Relaxed structures: InAlAs2

A uniaxial stress strained InAlAs2 along [0001]. Positive strain is tensile. The atoms and the rest of the lattice relaxed, so that the only stress is the imposed one.

InAlAs2 (P3m1), +1.2% uniaxial strain along [0001], relaxed in PBEsol (VASP):
{"group": "P3m1", "cell": {"a": 4.138, "c": 27.659}, "sites": [["Al", "1a", 0, 0, 0.2523], ["Al", "1a", 0, 0, 0.5022], ["Al", "1a", 0, 0, 0.7524], ["Al", "1b", "1/3", "2/3", 0.8708], ["As", "1a", 0, 0, 0.092], ["As", "1a", 0, 0, 0.3418], ["As", "1a", 0, 0, 0.5917], ["As", "1a", 0, 0, 0.8424], ["As", "1b", "1/3", "2/3", 0.2244], ["As", "1b", "1/3", "2/3", 0.4743], ["As", "1b", "1/3", "2/3", 0.7242], ["As", "1b", "1/3", "2/3", 0.9602], ["In", "1a", 0, 0, 0.9966], ["In", "1b", "1/3", "2/3", 0.1283], ["In", "1b", "1/3", "2/3", 0.3783], ["In", "1b", "1/3", "2/3", 0.6282]]}

InAlAs2 (P3m1), +2.4% uniaxial strain along [0001], relaxed in PBEsol (VASP):
{"group": "P3m1", "cell": {"a": 4.128, "c": 27.987}, "sites": [["Al", "1a", 0, 0, 0.2526], ["Al", "1a", 0, 0, 0.5025], ["Al", "1a", 0, 0, 0.7526], ["Al", "1b", "1/3", "2/3", 0.871], ["As", "1a", 0, 0, 0.0917], ["As", "1a", 0, 0, 0.3416], ["As", "1a", 0, 0, 0.5915], ["As", "1a", 0, 0, 0.8421], ["As", "1b", "1/3", "2/3", 0.2241], ["As", "1b", "1/3", "2/3", 0.474], ["As", "1b", "1/3", "2/3", 0.7239], ["As", "1b", "1/3", "2/3", 0.9599], ["In", "1a", 0, 0, 0.9968], ["In", "1b", "1/3", "2/3", 0.1285], ["In", "1b", "1/3", "2/3", 0.3786], ["In", "1b", "1/3", "2/3", 0.6284]]}

InAlAs2 (P3m1), +3.6% uniaxial strain along [0001], relaxed in PBEsol (VASP):
{"group": "P3m1", "cell": {"a": 4.119, "c": 28.315}, "sites": [["Al", "1a", 0, 0, 0.2528], ["Al", "1a", 0, 0, 0.5028], ["Al", "1a", 0, 0, 0.7528], ["Al", "1b", "1/3", "2/3", 0.8712], ["As", "1a", 0, 0, 0.0915], ["As", "1a", 0, 0, 0.3414], ["As", "1a", 0, 0, 0.5913], ["As", "1a", 0, 0, 0.8419], ["As", "1b", "1/3", "2/3", 0.2239], ["As", "1b", "1/3", "2/3", 0.4738], ["As", "1b", "1/3", "2/3", 0.7237], ["As", "1b", "1/3", "2/3", 0.9597], ["In", "1a", 0, 0, 0.997], ["In", "1b", "1/3", "2/3", 0.1287], ["In", "1b", "1/3", "2/3", 0.3788], ["In", "1b", "1/3", "2/3", 0.6287]]}

InAlAs2 (P3m1), +3.6% uniaxial strain along [0001], other dimensions held, relaxed in PBEsol (VASP):
{"group": "P3m1", "cell": {"a": 4.148, "c": 28.315}, "sites": [["Al", "1a", 0, 0, 0.2528], ["Al", "1a", 0, 0, 0.5027], ["Al", "1a", 0, 0, 0.7527], ["Al", "1b", "1/3", "2/3", 0.8712], ["As", "1a", 0, 0, 0.0917], ["As", "1a", 0, 0, 0.3416], ["As", "1a", 0, 0, 0.5915], ["As", "1a", 0, 0, 0.8421], ["As", "1b", "1/3", "2/3", 0.224], ["As", "1b", "1/3", "2/3", 0.4739], ["As", "1b", "1/3", "2/3", 0.7238], ["As", "1b", "1/3", "2/3", 0.9599], ["In", "1a", 0, 0, 0.9968], ["In", "1b", "1/3", "2/3", 0.1285], ["In", "1b", "1/3", "2/3", 0.3785], ["In", "1b", "1/3", "2/3", 0.6284]]}
